Crystal record: Cu2Nb3S6Te (Amm2)

Cu2Nb3S6Te was derived from Ag2Nb3S6Te (Amm2) by replacing Ag by Cu.

Structure relaxed by PBEsol in the program VASP. Relaxed separately: the machine-learned potential PET-OMAD-S.

Computing times, on virtual CPUs of a shared Intel Xeon server
Method | k-points | One run
PBEsol (VASP) | 4×6×6 | 6.1 min on 2 CPUs
PET-OMAD-S | n/a | under 1 s on 1 CPU
One run is the wall time to compute the 12-atom cell from scratch, at fixed geometry with those k-points, plus any analysis of its bands, orbitals and charges, which differs between methods.

The formation energy's elemental references include the S8 molecule. The density of states is a broadened average over interpolated bands, and can be 20% or more from the value at the Fermi level itself.

Formation energy (eV/atom): PBEsol gives −0.865, PET-OMAD-S gives −0.861
Volume per atom (Å³): PBEsol gives 18.03, PET-OMAD-S gives 18.26
Bulk modulus (GPa): PET-OMAD-S gives 85
Density of states within 0.4 eV of E_F (states/eV per atom): PBEsol gives 0.43

It has no band gap in PBEsol, and the states at the Fermi level are mainly Nb d and Cu d.

At 0 K, PET-OMAD-S finds a vibration that is very soft or unstable.

The crystal is orthorhombic (Amm2). Its primitive cell in extended XYZ format, in Å:
12
Lattice="-7.8166 0 0 0 -4.9062 2.8213 0 4.9062 2.8213" pbc="T T T"
S -5.556 -1.627 3.029
S -2.261 1.627 3.029
S -2.261 -1.627 3.029
S -5.556 1.627 3.029
S -2.495 0 0.234
S -5.322 0 0.234
Nb -3.908 -3.203 2.061
Nb -3.908 3.203 2.061
Nb -3.908 0 2.185
Cu 0 1.385 2.672
Cu 0 -1.385 2.672
Te 0 0 0.35